Ga2Al3As2Sb2P (Cm)

This crystal was built from Ga2Al3As2Sb3 (Cm; itself made from AlSb by substitution) by replacing 33.3% of the Sb by P in an ordered pattern.

PBE: plane-wave DFT (VASP), gave the structure
HSE06: hybrid DFT (VASP), at the PBE geometry
PET-OMAD-S: machine-learned potential, relaxed for itself
rSCAN: meta-GGA DFT (GPAW), at the PBE geometry

Computing times, on virtual CPUs of a shared server
Method | k-points | One run
PBE (VASP) | 6×4×6 | not given
rSCAN (GPAW) | 6×4×6 | 7.3 min on 8 CPUs
HSE06 (VASP) | 3×3×3 | not given
PET-OMAD-S | n/a | under 1 s on 1 CPU
One run is the wall time to compute the 10-atom cell from scratch, at fixed geometry with those k-points, plus any analysis of its bands, orbitals and charges, which differs between methods.

The formation energy's elemental references include orthorhombic P.

Property | Method and value
Band gap (eV) | PBE gives 0.31, HSE06 gives 1.09, rSCAN gives 0.65
Formation energy (eV/atom) | PBE gives −0.302, PET-OMAD-S gives −0.262
Volume per atom (Å³) | PBE gives 25.49, PET-OMAD-S gives 24.53
Bulk modulus (GPa) | PET-OMAD-S gives 60
Harmonic-mean electron mass (m_e) | PBE gives 0.067
Harmonic-mean hole mass (m_e) | PBE gives 0.30

In PBE the gap is nearly direct; the valence edge is mainly Sb p.

At 0 K, PBE finds no imaginary vibration at the zone centre. Its PBE energy of mixing from Ga2Al3As2Sb3 and Ga2Al3As2P3 in the Cm structure is +23 meV/atom.

The crystal is monoclinic (Cm). Its primitive cell in extended XYZ format, in Å:
10
Lattice="0 4.1688 0 -1.593 0 5.6372 10.8378 -2.0844 0.0241" pbc="T T T"
Al 7.976 0 2.205
Al 4.212 0 1.34
Al 1.014 2.084 3.474
Ga 9.133 2.084 5.575
Ga 5.394 2.084 4.421
As 8.399 2.084 0.852
As 9.481 0 4.201
P 5.764 0 3.146
Sb 2.902 2.084 5.379
Sb 1.594 0 1.966